Tm3FeSi3 (C2/m)

The starting structure is Materials Project mp-12838.

Method
VASP relaxed the atoms and the lattice in PBE, with PBE PAW potentials (Si, Fe_pv, Tm_3), a 520 eV cutoff, Gaussian smearing of 0.1 eV and 7×7×2 k-points along the computed cell's own vectors. The spins are collinear and spin–orbit coupling is left out, so no moment has an orbital part. An atom's moment is the part within a sphere round it, so the atoms' moments needn't add up to the cell's.

Computing times, on virtual CPUs of a shared server
Method | k-points | Work | Runs | Total CPU time
PBE (VASP) | 7×7×2 | 1 cell of 14 atoms, relaxed | 6 | 6.8 h
A total includes any relaxation, mostly from another method's geometry, and further runs for band edges, spin states, other properties or references, whose cells and meshes can differ.

The 4f electrons of Tm are frozen in the core, as in Tm³⁺, so no computed moment includes theirs. By Hund's rules the free ion has 7 μB, from spin and orbit together, and a crystal's field can lower that. The PBE formation energy is against the pure elements, each relaxed by the same method, and has no fitted corrections. In a test on known compounds, such values lay typically 0.05 eV per atom from measured enthalpies, and over 0.18 in one case of ten. It doesn't show whether the crystal is stable against other compounds.

Structure
The crystal is monoclinic, C2/m (No. 12), with a = 10.347 Å, b = 4.115 Å, c = 13.325 Å, β = 111.1°. These and the sites are of the conventional cell, and the computed one has 14 atoms.

Element | Site | Position | Spin moment in PBE, without the 4f electrons of Tm (μB)
Si | 4i | 0.1429, 0, 0.5434 | 0.00
Si | 4i | 0.1148, 0, 0.0753 | 0.00
Si | 4i | 0.0547, 0, 0.2421 | 0.00
Fe | 4i | 0.2472, 0, 0.4154 | 0.00
Tm | 4i | 0.7488, 0, 0.2297 | 0.00
Tm | 4i | 0.5241, 0, 0.3796 | 0.00
Tm | 4i | 0.3990, 0, 0.0808 | 0.00

Results
Property | Method and value
Net spin moment of the 14-atom cell, without the 4f electrons of Tm | PBE gives 0.00 μB
Formation energy | PBE gives −0.753 eV/atom
Volume | PBE gives 18.91 Å³ per atom

In PBE the state given has no atom with a moment of 0.1 μB or more, and no gap or one of under 0.1 eV. Its spins started with sizes of 3 μB on Fe. The crystal was first relaxed from a start with parallel spins, and two other patterns of signs were then tried at that geometry. Both ended with much the same moments as the first. An order that wasn't tried may lie lower. The relaxation kept the symmetry of the atoms and their starting spins. Any distortions of under 0.02 Å were then averaged out.